Relaxed structures: Nb2CSn

In Nb2CSn, every Sn atom was replaced by Ga, As or In. Each began in the structure of Nb2CSn, and the atoms and the lattice relaxed within its symmetry.

Nb2CAs (P63/mmc), held on the lattice of Nb2CSn, relaxed in PBEsol (our DFT code):
{"group": "P6_3/mmc", "cell": {"a": 3.232, "c": 13.754}, "sites": [["As", "2d", "1/3", "2/3", 0.75], ["C", "2a", 0, 0, 0], ["Nb", "4f", "1/3", "2/3", 0.0895]]}

Nb2CAs (P63/mmc), held on the lattice of Nb2CSn, relaxed in PBE (GPAW):
{"group": "P6_3/mmc", "cell": {"a": 3.261, "c": 13.879}, "sites": [["As", "2d", "1/3", "2/3", 0.75], ["C", "2a", 0, 0, 0], ["Nb", "4f", "1/3", "2/3", 0.0885]]}

Nb2CAs (P63/mmc), held on the lattice of Nb2CSn, relaxed in r2SCAN (our DFT code):
{"group": "P6_3/mmc", "cell": {"a": 3.269, "c": 13.77}, "sites": [["As", "2d", "1/3", "2/3", 0.75], ["C", "2a", 0, 0, 0], ["Nb", "4f", "1/3", "2/3", 0.0898]]}
